Crystal record: W4IrRh3 (Fmm2)

W4IrRh3 was derived from WIr (Pmma) by replacing 75% of the Ir by Ru in an ordered pattern, then replacing Ru by Rh.

How was it computed?
Structure relaxed by r2SCAN in the program VASP. Relaxed separately: PBEsol (Quantum ESPRESSO) and the machine-learned potential PET-OMat-S.

Computing times, on virtual CPUs of a shared AMD EPYC server
Method | k-points | One run
r2SCAN (VASP) | 9×9×9 | not given
r2SCAN (GPAW) | 9×9×9 | 8.6 min on 8 CPUs
PBEsol (Quantum ESPRESSO) | 9×9×9 | not given
PET-OMat-S | n/a | under 1 s on 1 CPU
One run is the wall time to compute the 8-atom cell from scratch, at fixed geometry with those k-points, plus any analysis of its bands, orbitals and charges, which differs between methods.

The density of states is a broadened average over interpolated bands, and can be 20% or more from the value at the Fermi level itself.

What does the calculation predict?
Formation energy (eV/atom): r2SCAN gives −0.181, PBEsol gives −0.223, PET-OMat-S gives −0.215
Volume per atom (Å³): r2SCAN gives 14.76, PBEsol gives 14.51, PET-OMat-S gives 15.00
Bulk modulus (GPa): PET-OMat-S gives 285
Density of states at E_F (states/eV per atom): r2SCAN gives 0.68, PBEsol gives 0.69

It has no band gap in r2SCAN, and the states at the Fermi level are mainly W d and Rh d.

What is known of its stability?
At 0 K, PET-OMat-S finds no imaginary vibration in a supercell of 64 atoms.

Where are the atoms?
The crystal is orthorhombic (Fmm2). Its primitive cell in fractional coordinates:
a, b, c = 5.228, 5.228, 5.554 Å; α, β, γ = 105.13°, 105.13°, 116.46°
W 0.5388 0.2888 0.8276
W 0.0388 0.7888 0.8276
W 0.4632 0.7132 0.1734
W 0.9602 0.2102 0.1734
Rh 0.5371 0.2873 0.3243
Rh 0.0373 0.7871 0.3243
Rh 0.9614 0.2114 0.6727
Ir 0.4633 0.7133 0.6766